Crystal record: Zn6AlSn (R-3m)

This crystal was modelled from Cd6GaBi (R-3m; itself made from Li3Ge by substitution) by replacing Cd by Zn, then replacing Ga by Al, then replacing Bi by Sn.

How was it computed?
The geometry is from PBE (VASP, 450 eV cutoff) under symmetry constraints. Values from the machine-learned potential PET-OMAD-S follow a separate relaxation.

Computing times, on virtual CPUs of a shared server
Method | k-points | One run
PBE (VASP) | 10×10×10 | 4.1 min on 2 CPUs
PET-OMAD-S | n/a | under 1 s on 1 CPU
One run is the wall time to compute the 8-atom cell from scratch, at fixed geometry with those k-points, plus any analysis of its bands, orbitals and charges, which differs between methods.

A machine-learned potential finds that this structure, once disturbed, distorts and gains at least 22 meV per atom. The density of states is a broadened average over interpolated bands, and can be 20% or more from the value at the Fermi level itself.

Where are the atoms?
data_Zn6AlSn
_symmetry_space_group_name_H-M 'R-3m'
_symmetry_Int_Tables_number 166
_cell_length_a 4.32
_cell_length_b 4.32
_cell_length_c 26.863
_cell_angle_alpha 90
_cell_angle_beta 90
_cell_angle_gamma 120
loop_
_atom_site_label
_atom_site_fract_x
_atom_site_fract_y
_atom_site_fract_z
Al1 0 0 0.5
Zn1 0 0 0.3933
Zn2 0 0 0.1069
Zn3 0 0 0.2156
Sn1 0 0 0

What does the calculation predict?
Method | Formation energy (eV/atom) | Volume per atom (Å³) | Density of states at E_F (states/eV per atom)
PBE | 0.111 | 18.09 | 0.36
PET-OMAD-S | 0.106 | 16.93 | n/a

It has no band gap in PBE.

What is known of its stability?
At 0 K, PET-OMAD-S finds almost no stiffness against one strain. In PBE it is unstable against its elements.